Relaxed structures: CdAl2Se4

One point defect at a time was put into CdAl2Se4: Al vacancy (site 1 of 2); Cd interstitial. The perfect cell has 35 atoms. Its lattice was held, and the atoms relaxed.

A neutral Al vacancy (site 1 of 2) in CdAl2Se4 (I-4), 35-atom cell, spin-polarized, relaxed in r2SCAN (VASP):
{"group": "C2", "cell": {"a": 18.407, "b": 10.762, "c": 13.015, "beta": 135.0}, "sites": [["Al", "2a", 0, 0.8992, 0], ["Al", "4c", 0.0999, 0.3923, 0.797], ["Al", "4c", 0.1041, 0.1468, 0.2977], ["Al", "4c", 0.188, 0.6553, 0.082], ["Al", "4c", 0.1986, 0.9105, 0.6093], ["Cd", "2a", 0, 0.3981, 0], ["Cd", "4c", 0.1034, 0.919, 0.802], ["Cd", "4c", 0.1956, 0.3869, 0.6031], ["Se", "4c", 0.0356, 0.79, 0.4494], ["Se", "4c", 0.0389, 0.2514, 0.378], ["Se", "4c", 0.0462, 0.0387, 0.9116], ["Se", "4c", 0.0478, 0.5322, 0.8812], ["Se", "4c", 0.1118, 0.5205, 0.6621], ["Se", "4c", 0.1345, 0.7611, 0.1811], ["Se", "4c", 0.1621, 0.0571, 0.7038], ["Se", "4c", 0.1683, 0.2625, 0.2169], ["Se", "4c", 0.2423, 0.0217, 0.4995], ["Se", "4c", 0.2448, 0.2665, 0.9956]]}

A neutral Al vacancy (site 1 of 2) in CdAl2Se4 (I-4), 35-atom cell, spin-polarized, relaxed in PBEsol (GPAW):
{"group": "C2", "cell": {"a": 18.131, "b": 10.751, "c": 12.82, "beta": 135.0}, "sites": [["Al", "2a", 0, 0.899, 0], ["Al", "4c", 0.1003, 0.3928, 0.797], ["Al", "4c", 0.1037, 0.147, 0.297], ["Al", "4c", 0.1877, 0.6551, 0.082], ["Al", "4c", 0.1988, 0.9105, 0.6095], ["Cd", "2a", 0, 0.3979, 0], ["Cd", "4c", 0.103, 0.9181, 0.8011], ["Cd", "4c", 0.1964, 0.3874, 0.604], ["Se", "4c", 0.0351, 0.7855, 0.4474], ["Se", "4c", 0.039, 0.2495, 0.3826], ["Se", "4c", 0.0429, 0.5338, 0.8763], ["Se", "4c", 0.0514, 0.0408, 0.9168], ["Se", "4c", 0.1114, 0.5242, 0.6599], ["Se", "4c", 0.1344, 0.7585, 0.1863], ["Se", "4c", 0.1572, 0.0596, 0.6988], ["Se", "4c", 0.1681, 0.2606, 0.2114], ["Se", "4c", 0.245, 0.2644, 0.0002], ["Se", "4c", 0.2474, 0.0248, 0.5041]]}

A neutral Cd interstitial in CdAl2Se4 (I-4), 35-atom cell, relaxed in r2SCAN (VASP):
36
Lattice="2.9103 8.731 -5.3809 8.731 -2.9103 -5.3809 -2.9103 -8.731 -5.3809" pbc="T T T"
Al 5.892 -2.923 -13.47
Se 7.433 -4.305 -12.295
Se 4.223 -1.641 -12.345
Cd 5.909 -0.082 -11.003
Al 8.8 2.877 -10.949
Cd 5.902 -5.734 -10.675
Al 2.944 -2.841 -10.728
Se 4.122 1.4 -9.605
Se 7.519 4.42 -9.605
Se 7.336 -1.613 -9.381
Se 4.29 -10.08 -9.304
Se 4.25 -4.205 -9.285
Se 1.531 -1.561 -9.304
Se 9.999 1.597 -9.332
Al 8.717 -0.071 -8.207
Cd 5.821 2.91 -8.151
Al 2.91 -5.821 -8.149
Al 2.839 0.013 -8.09
Se -1.351 -7.2 -6.992
Se 4.527 -7.16 -7.012
Se 1.294 -4.482 -7.012
Se 7.171 -4.441 -6.992
Se 4.508 -1.269 -6.964
Se 1.298 1.394 -6.915
Se 7.329 1.213 -6.693
Se 4.313 4.608 -6.693
Al -0.069 -5.787 -5.568
Cd 2.822 -2.828 -5.622
Al 0 0 -5.457
Al 5.787 -0.069 -5.347
Cd 2.829 2.824 -5.295
Se -1.268 -4.508 -3.951
Se 1.395 -1.298 -4.001
Se 4.481 1.294 -3.904
Al 0.014 -2.839 -2.826
Cd 0 0 -0.076

A neutral Cd interstitial in CdAl2Se4 (I-4), 35-atom cell, relaxed in PBEsol (GPAW):
36
Lattice="2.8667 8.6001 -5.3753 8.6001 -2.8667 -5.3753 -2.8667 -8.6001 -5.3753" pbc="T T T"
Al 5.809 -2.875 -13.44
Se 4.131 -1.546 -12.363
Se 7.37 -4.307 -12.325
Cd 5.851 -0.109 -10.992
Al 8.672 2.809 -10.942
Cd 5.842 -5.616 -10.664
Al 2.925 -2.795 -10.712
Se 4.121 1.387 -9.59
Se 7.345 4.346 -9.59
Se 4.279 -9.905 -9.281
Se 1.455 -1.562 -9.281
Se 7.16 -1.637 -9.331
Se 9.921 1.602 -9.292
Se 4.261 -4.115 -9.237
Al 8.591 -0.076 -8.215
Al 2.867 -5.733 -8.14
Al 2.791 0.009 -8.065
Cd 5.733 2.867 -8.14
Se -1.305 -7.146 -6.998
Se 4.486 -7.128 -7.043
Se 1.248 -4.339 -7.043
Se 7.039 -4.321 -6.998
Se 4.469 -1.321 -6.988
Se 1.23 1.44 -6.95
Se 7.213 1.254 -6.69
Se 4.254 4.479 -6.69
Al -0.072 -5.676 -5.567
Cd 2.749 -2.758 -5.617
Al 0 0 -5.453
Al 5.675 -0.072 -5.337
Cd 2.758 2.749 -5.288
Se 1.44 -1.23 -3.955
Se -1.321 -4.468 -3.916
Se 4.339 1.248 -3.861
Al 0.009 -2.791 -2.839
Cd 0 0 -0.076
